Monoclinic Mg4In8Sb3As from first principles

This crystal was derived from MgIn2Sb (Cm; itself made from MgPb by substitution) by replacing 25% of the Sb by As in an ordered pattern.

Method
The geometry is from PBEsol (VASP, 450 eV cutoff) under symmetry constraints. Values from the machine-learned potential PET-OMat-S follow a separate relaxation.

Computing times, on virtual CPUs of a shared server
Method | k-points | One run
PBEsol (VASP) | 5×5×3 | 2.4 min on 6 CPUs
PET-OMat-S | n/a | under 1 s on 1 CPU
One run is the wall time to compute the 16-atom cell from scratch, at fixed geometry with those k-points, plus any analysis of its bands, orbitals and charges, which differs between methods.

The density of states is a broadened average over interpolated bands, and can be 20% or more from the value at the Fermi level itself. In a related crystal, the density of states within 0.4 eV of E_F still moved on a denser k-mesh.

Structure
The crystal is monoclinic, Cm (No. 8), with a = 10.944 Å, b = 8.117 Å, c = 9.535 Å, β = 109.4°. Its sites are Mg 2a (0.3208, 0, 0.893), 4b (0.3495, 0.211, 0.407), 2a (0.8362, 0, 0.881); In 2a (0.1762, 0, 0.111), 4b (0.1849, 0.255, 0.615), 2a (0.6914, 0, 0.120), 2a (0.0729, 0, 0.362), 4b (0.0691, 0.268, 0.857), 2a (0.5843, 0, 0.359); As 2a (0.3829, 0, 0.648); Sb 4b (0.4046, 0.253, 0.128), 2a (0.9192, 0, 0.613).

Properties
Property | PBEsol | PET-OMat-S
Formation energy (eV/atom) | −0.079 | −0.076
Volume per atom (Å³) | 24.97 | 26.98
Density of states within 0.4 eV of E_F (states/eV per atom) | 0.34 | n/a

It has no band gap in PBEsol, and the states at the Fermi level are mainly In p, In s and Sb p.

Stability
At 0 K, PET-OMat-S finds a vibration that is very soft or unstable.